Computed properties of KTi2PbO6 (C2/c)

This crystal was built from NaTi2PbO6 (C2/c) by replacing Na by K.

Method
We optimised the atoms and lattice with plane-wave r2SCAN in VASP, keeping the symmetry. For comparison we relaxed it with the machine-learned potential MACE-MPA-0.

Computing times, on virtual CPUs of a shared Intel Xeon server
Method | k-points | One run
r2SCAN (VASP) | 5×5×6 | not given
r2SCAN (GPAW) | 5×5×6 | 25 min on 8 CPUs
TASK (VASP) | 5×5×6 | not given
MACE-MPA-0 | n/a | under 1 s on 1 CPU
One run is the wall time to compute the 20-atom cell from scratch, at fixed geometry with those k-points, plus any analysis of its bands, orbitals and charges, which differs between methods.

A machine-learned potential finds that this structure, once disturbed, distorts and gains at least 16 meV per atom. The density of states is a broadened average over interpolated bands, and can be 20% or more from the value at the Fermi level itself.

Properties
Property | Method and value
Formation energy (eV/atom) | r2SCAN gives −2.548, MACE-MPA-0 gives −2.516
Volume per atom (Å³) | r2SCAN gives 15.84, MACE-MPA-0 gives 16.46
Bulk modulus (GPa) | MACE-MPA-0 gives 59
Density of states within 0.4 eV of E_F (states/eV per atom) | r2SCAN gives 0.19

It has no band gap in r2SCAN, and the states at the Fermi level are mainly O p and Pb s.

Stability
At 0 K, MACE-MPA-0 finds it unstable, with imaginary vibration at the zone centre (down to 152i cm⁻¹).

Structure
The crystal is monoclinic (C2/c). Its primitive cell in extended XYZ format, in Å:
20
Lattice="5.3462 -5.0531 0.245 5.3462 5.0531 0.245 -2.0272 0 5.772" pbc="T T T"
O 6.282 -0.764 1.074
O 2.383 0.764 5.188
O 3.396 -0.764 2.302
O 5.269 0.764 3.96
O 5.516 -2.563 4.373
O 3.149 2.563 1.889
O 2.136 -2.563 4.775
O 6.53 2.563 1.487
O 1.585 0.15 0.108
O 7.08 -0.15 6.154
O 8.094 0.15 3.268
O 0.571 -0.15 2.994
K 4.839 -3.067 1.688
K 3.826 3.067 4.574
Ti 0.649 0.849 4.553
Ti 8.016 -0.849 1.709
Ti 7.003 0.849 4.595
Ti 1.662 -0.849 1.667
Pb 4.839 1.027 1.688
Pb 3.826 -1.027 4.574